Relaxed structures: PtGaSi

Films of PtGaSi were cut with (100) or (101) faces. Each has the bulk's composition, and bare surfaces. Indices refer to the conventional cell of the ordered crystal (P4/nmm). The in-plane lattice was held at the bulk's, and all atoms relaxed.

PtGaSi (P4/nmm), relaxed in r2SCAN+rVV10:
{"group": "P4/nmm", "origin": 2, "cell": {"a": 4.122, "c": 5.819}, "sites": [["Ga", "2a", 0.25, 0.75, 0], ["Pt", "2c", 0.25, 0.25, 0.7244], ["Si", "2b", 0.25, 0.75, 0.5]]}

The (100) surface of PtGaSi (P4/nmm), 10.2 Å film, relaxed in r2SCAN:
15
Lattice="4.1262 0 0 0 5.8617 0 0 0 21.1536" pbc="T T F"
Si 1.032 2.948 6.449
Pt 3.095 4.239 6.534
Ga 1.032 5.826 6.526
Ga 3.095 0.028 8.531
Pt 1.032 1.643 8.537
Si 3.095 2.918 8.506
Si 1.032 2.956 10.577
Pt 3.095 4.221 10.577
Ga 1.032 5.827 10.577
Ga 3.095 0.028 12.622
Pt 1.032 1.643 12.617
Si 3.095 2.918 12.647
Pt 3.095 4.239 14.62
Ga 1.032 5.826 14.628
Si 1.032 2.948 14.705

The (100) surface of PtGaSi (P4/nmm), 10.2 Å film, relaxed in PBEsol:
15
Lattice="4.1011 0 0 0 5.9144 0 0 0 21.1536" pbc="T T F"
Si 1.025 3.007 6.478
Pt 3.076 4.278 6.53
Ga 1.025 5.851 6.559
Ga 3.076 0.023 8.541
Pt 1.025 1.653 8.507
Si 3.076 2.956 8.515
Si 1.025 2.95 10.577
Pt 3.076 4.265 10.577
Ga 1.025 5.89 10.577
Ga 3.076 0.023 12.612
Pt 1.025 1.653 12.647
Si 3.076 2.956 12.639
Pt 3.076 4.278 14.623
Ga 1.025 5.851 14.594
Si 1.025 3.007 14.676

The (100) surface of PtGaSi (P4/nmm), 10.2 Å film, relaxed in r2SCAN+rVV10:
15
Lattice="4.117 0 0 0 5.8335 0 0 0 21.1536" pbc="T T F"
Si 1.029 2.899 6.44
Pt 3.088 4.215 6.545
Ga 1.029 5.824 6.51
Ga 3.088 0.028 8.527
Si 3.088 2.902 8.511
Pt 1.029 1.632 8.566
Si 1.029 2.963 10.577
Pt 3.088 4.213 10.577
Ga 1.029 5.799 10.577
Ga 3.088 0.028 12.627
Pt 1.029 1.632 12.587
Si 3.088 2.902 12.642
Pt 3.088 4.215 14.609
Ga 1.029 5.824 14.643
Si 1.029 2.899 14.714

The (101) surface of PtGaSi (P4/nmm), 10.1 Å film, relaxed in r2SCAN:
18
Lattice="7.1672 0 0 0 4.1262 0 0 0 21.4203" pbc="T T F"
Si 2.135 3.095 6.537
Ga 5.657 1.032 6.618
Pt 3.182 1.032 7.242
Pt 7.015 3.095 7.397
Si 0.924 1.032 8.127
Ga 4.462 3.095 8.194
Ga 3.24 1.032 9.847
Si 6.764 3.095 9.803
Pt 0.682 1.032 10.551
Pt 4.552 3.095 10.869
Si 5.637 1.032 11.617
Ga 1.994 3.095 11.573
Ga 0.771 1.032 13.227
Si 4.309 3.095 13.294
Pt 5.386 1.032 14.023
Pt 2.052 3.095 14.178
Ga 6.743 3.095 14.802
Si 3.098 1.032 14.883

The (101) surface of PtGaSi (P4/nmm), 10.1 Å film, relaxed in PBEsol:
18
Lattice="7.197 0 0 0 4.1011 0 0 0 21.4203" pbc="T T F"
Si 2.122 3.076 6.541
Ga 5.656 1.025 6.611
Pt 3.179 1.025 7.245
Pt 7.03 3.076 7.385
Si 0.919 1.025 8.132
Ga 4.477 3.076 8.199
Si 6.783 3.076 9.796
Ga 3.245 1.025 9.85
Pt 0.684 1.025 10.554
Pt 4.571 3.076 10.866
Si 5.67 1.025 11.624
Ga 2.01 3.076 11.57
Ga 0.779 1.025 13.221
Si 4.336 3.076 13.288
Pt 5.422 1.025 14.035
Pt 2.077 3.076 14.175
Ga 6.797 3.076 14.809
Si 3.133 1.025 14.879

The (101) surface of PtGaSi (P4/nmm), 10.1 Å film, relaxed in r2SCAN+rVV10:
18
Lattice="7.1385 0 0 0 4.117 0 0 0 21.4203" pbc="T T F"
Si 2.134 3.088 6.535
Ga 5.641 1.029 6.617
Pt 3.177 1.029 7.247
Pt 6.99 3.088 7.402
Si 0.925 1.029 8.136
Ga 4.448 3.088 8.205
Ga 3.228 1.029 9.845
Si 6.739 3.088 9.804
Pt 0.683 1.029 10.554
Pt 4.53 3.088 10.866
Si 5.612 1.029 11.616
Ga 1.984 3.088 11.575
Ga 0.764 1.029 13.215
Si 4.287 3.088 13.284
Pt 5.361 1.029 14.018
Pt 2.035 3.088 14.173
Ga 6.711 3.088 14.803
Si 3.079 1.029 14.885
